Relaxed structures: PdSeS

The amount of P in PdSeS was varied, by putting it in place of one S atom in cells of 24 and 12 atoms. In each cell the atoms and the lattice relaxed.

PdSeS (Pca21), relaxed in rev-vdW-DF2 (VASP) (doubtful):
{"group": "Pca2_1", "cell": {"a": 7.392, "b": 5.778, "c": 5.685}, "sites": [["Pd", "4a", 0.0028, 0.2587, 0.5049], ["S", "4a", 0.0882, 0.6342, 0.3883], ["Se", "4a", 0.0963, 0.136, 0.1068]]}

P substituting for S in PdSeS (Pca21), 12.5% P, relaxed in rev-vdW-DF2 (VASP) (doubtful):
24
Lattice="-0.0118 5.8306 5.7715 -0.0296 -5.8266 5.7685 6.8891 0.0317 5.7335" pbc="T T T"
Pd 0.043 1.528 2.894
Se 2.819 0.818 3.477
S 2.797 -2.137 5.133
Pd 3.44 1.513 5.791
Se 0.681 -5.004 6.368
Se 4.135 -0.802 6.374
Se 0.654 0.832 6.406
P 4.2 -3.693 7.978
S 0.644 -2.1 8.004
S 4.03 2.116 8.014
S 0.606 3.722 8.014
Pd 3.485 -1.535 8.66
Pd 3.424 4.304 8.677
Se 6.193 -0.73 9.23
Se 2.682 0.8 9.255
S 6.259 2.172 10.824
S 6.171 -3.646 10.887
S 2.79 -2.14 10.857
Pd 6.852 -1.453 11.527
Pd 6.873 4.375 11.522
Pd 3.412 1.513 11.589
Se 4.083 -0.793 12.165
Pd 6.659 1.585 14.376
Se 6.133 -0.785 14.994
